Relaxed structures: Ba2As

Biaxial strain was applied to Ba2As in the (100) plane. Positive strain is tensile. The atoms and the rest of the lattice relaxed, so that the only stress is the imposed one.

Ba2As (I4/mmm), relaxed in HSE03:
{"group": "I4/mmm", "cell": {"a": 5.05, "c": 17.988}, "sites": [["As", "4e", 0, 0, 0.3676], ["Ba", "4c", 0, 0.5, 0], ["Ba", "4e", 0, 0, 0.1837]]}

Ba2As (I4/mmm), -1.5% biaxial strain in the (100) plane, relaxed in PBEsol:
{"group": "Immm", "cell": {"a": 4.83, "b": 4.941, "c": 17.531}, "sites": [["As", "4i", 0, 0, 0.3682], ["Ba", "2b", 0, 0.5, 0.5], ["Ba", "2d", 0, 0.5, 0], ["Ba", "4i", 0, 0, 0.1849]]}

Ba2As (I4/mmm), -1.5% biaxial strain in the (100) plane, relaxed in r2SCAN:
{"group": "Immm", "cell": {"a": 4.953, "b": 5.07, "c": 17.75}, "sites": [["As", "4j", 0, 0.5, 0.1328], ["Ba", "2a", 0, 0, 0], ["Ba", "2c", 0, 0, 0.5], ["Ba", "4j", 0, 0.5, 0.3162]]}

Ba2As (I4/mmm), -1.5% biaxial strain in the (100) plane, relaxed in HSE06:
{"group": "Immm", "cell": {"a": 4.975, "b": 5.087, "c": 17.722}, "sites": [["As", "4i", 0, 0, 0.3675], ["Ba", "2b", 0, 0.5, 0.5], ["Ba", "2d", 0, 0.5, 0], ["Ba", "4i", 0, 0, 0.1837]]}

Ba2As (I4/mmm), -1.5% biaxial strain in the (100) plane, relaxed in HSE03:
{"group": "Immm", "cell": {"a": 4.974, "b": 5.088, "c": 17.721}, "sites": [["As", "4j", 0, 0.5, 0.1323], ["Ba", "2a", 0, 0, 0], ["Ba", "2c", 0, 0, 0.5], ["Ba", "4j", 0, 0.5, 0.316]]}

Ba2As (I4/mmm), +1.5% biaxial strain in the (100) plane, relaxed in PBEsol:
{"group": "Immm", "cell": {"a": 4.87, "b": 4.977, "c": 18.065}, "sites": [["As", "4j", 0, 0.5, 0.1317], ["Ba", "2a", 0, 0, 0], ["Ba", "2c", 0, 0, 0.5], ["Ba", "4j", 0, 0.5, 0.3157]]}

Ba2As (I4/mmm), +1.5% biaxial strain in the (100) plane, relaxed in r2SCAN:
{"group": "Immm", "cell": {"a": 4.99, "b": 5.103, "c": 18.291}, "sites": [["As", "4i", 0, 0, 0.3671], ["Ba", "2b", 0, 0.5, 0.5], ["Ba", "2d", 0, 0.5, 0], ["Ba", "4i", 0, 0, 0.1833]]}

Ba2As (I4/mmm), +1.5% biaxial strain in the (100) plane, relaxed in HSE06:
{"group": "Immm", "cell": {"a": 5.017, "b": 5.127, "c": 18.261}, "sites": [["As", "4j", 0, 0.5, 0.1326], ["Ba", "2a", 0, 0, 0], ["Ba", "2c", 0, 0, 0.5], ["Ba", "4j", 0, 0.5, 0.3168]]}

Ba2As (I4/mmm), +1.5% biaxial strain in the (100) plane, relaxed in HSE03:
{"group": "Immm", "cell": {"a": 5.015, "b": 5.126, "c": 18.26}, "sites": [["As", "4j", 0, 0.5, 0.1324], ["Ba", "2a", 0, 0, 0], ["Ba", "2c", 0, 0, 0.5], ["Ba", "4j", 0, 0.5, 0.3166]]}

Ba2As (I4/mmm), +3% biaxial strain in the (100) plane, relaxed in PBEsol:
{"group": "Immm", "cell": {"a": 4.838, "b": 5.051, "c": 18.332}, "sites": [["As", "4j", 0, 0.5, 0.1316], ["Ba", "2a", 0, 0, 0], ["Ba", "2c", 0, 0, 0.5], ["Ba", "4j", 0, 0.5, 0.3162]]}

Ba2As (I4/mmm), +3% biaxial strain in the (100) plane, relaxed in r2SCAN:
{"group": "Immm", "cell": {"a": 4.957, "b": 5.179, "c": 18.561}, "sites": [["As", "4j", 0, 0.5, 0.1328], ["Ba", "2a", 0, 0, 0], ["Ba", "2c", 0, 0, 0.5], ["Ba", "4j", 0, 0.5, 0.3172]]}

Ba2As (I4/mmm), +3% biaxial strain in the (100) plane, relaxed in HSE06:
{"group": "Immm", "cell": {"a": 4.987, "b": 5.202, "c": 18.531}, "sites": [["As", "4j", 0, 0.5, 0.1324], ["Ba", "2a", 0, 0, 0], ["Ba", "2c", 0, 0, 0.5], ["Ba", "4j", 0, 0.5, 0.3171]]}

Ba2As (I4/mmm), +3% biaxial strain in the (100) plane, relaxed in HSE03:
{"group": "Immm", "cell": {"a": 4.985, "b": 5.202, "c": 18.53}, "sites": [["As", "4i", 0, 0, 0.3677], ["Ba", "2b", 0, 0.5, 0.5], ["Ba", "2d", 0, 0.5, 0], ["Ba", "4i", 0, 0, 0.1831]]}

Ba2As (I4/mmm), +3% biaxial strain in the (100) plane, other dimensions held, relaxed in PBEsol:
{"group": "Immm", "cell": {"a": 4.904, "b": 5.051, "c": 18.332}, "sites": [["As", "4i", 0, 0, 0.3685], ["Ba", "2b", 0, 0.5, 0.5], ["Ba", "2d", 0, 0.5, 0], ["Ba", "4i", 0, 0, 0.1838]]}

Ba2As (I4/mmm), +3% biaxial strain in the (100) plane, other dimensions held, relaxed in r2SCAN:
{"group": "Immm", "cell": {"a": 5.028, "b": 5.179, "c": 18.561}, "sites": [["As", "4j", 0, 0.5, 0.1327], ["Ba", "2a", 0, 0, 0], ["Ba", "2c", 0, 0, 0.5], ["Ba", "4j", 0, 0.5, 0.3171]]}

Ba2As (I4/mmm), +3% biaxial strain in the (100) plane, other dimensions held, relaxed in HSE06:
{"group": "Immm", "cell": {"a": 5.051, "b": 5.202, "c": 18.531}, "sites": [["As", "4i", 0, 0, 0.3676], ["Ba", "2b", 0, 0.5, 0.5], ["Ba", "2d", 0, 0.5, 0], ["Ba", "4i", 0, 0, 0.183]]}

Ba2As (I4/mmm), +3% biaxial strain in the (100) plane, other dimensions held, relaxed in HSE03:
{"group": "Immm", "cell": {"a": 5.05, "b": 5.202, "c": 18.53}, "sites": [["As", "4i", 0, 0, 0.3677], ["Ba", "2b", 0, 0.5, 0.5], ["Ba", "2d", 0, 0.5, 0], ["Ba", "4i", 0, 0, 0.1831]]}
